Au3Mg4 (I4/mmm)

Au3Mg4 was derived from Au3Ag4 (I4/mmm) by replacing Ag by Mg.

Structure relaxed by r2SCAN in our DFT code. Relaxed separately: PBEsol (our DFT code) and the machine-learned potential PET-OMat-S.

Computing times, on virtual CPUs of a shared AMD EPYC server
Method | k-points | One run
r2SCAN (our DFT code) | 11×11×11 | 1.7 min on 1 CPU
r2SCAN (VASP) | 11×11×11 | not given
PBEsol (our DFT code) | 11×11×11 | 70 s on 1 CPU
MS-B86bl (VASP) | 11×11×11 | not given
HSE06 (our DFT code) | 9×9×9 | 56 s on 12 CPUs
PET-OMat-S | n/a | under 1 s on 1 CPU
One run is the wall time to compute the 7-atom cell from scratch, at fixed geometry with those k-points, plus any analysis of its bands, orbitals and charges, which differs between methods.

The density of states is a broadened average over interpolated bands, and can be 20% or more from the value at the Fermi level itself.

The crystal is tetragonal (I4/mmm). Its primitive cell in POSCAR format:
Au3Mg4
1.0
0 -3.5346 0
-3.5346 0 0
1.7673 -1.7673 -10.36
Mg Au
4 3
Direct
0.155 0.845 0.69
0.845 0.155 0.31
0.4312 0.5688 0.1376
0.5688 0.4312 0.8624
0 0 0
0.2936 0.7064 0.4128
0.7064 0.2936 0.5872

At 0 K, PBEsol finds no imaginary vibration at the zone centre, though PET-OMat-S finds a vibration that is very soft or unstable.

Property | r2SCAN | PBEsol | PET-OMat-S
Formation energy (eV/atom) | −0.463 | −0.446 | −0.469
Volume per atom (Å³) | 18.49 | 18.24 | 18.93
Bulk modulus (GPa) | n/a | 74 | 63
Density of states at E_F (states/eV per atom) | 0.30 | 0.31 | n/a
Shear modulus (GPa) | n/a | 22 | 22
Highest phonon at Γ (cm⁻¹) | n/a | 317 | 302

It has no band gap in r2SCAN. It has none in HSE06 either. The force field EAM has no result, as its cell changes shape by over a third as it relaxes.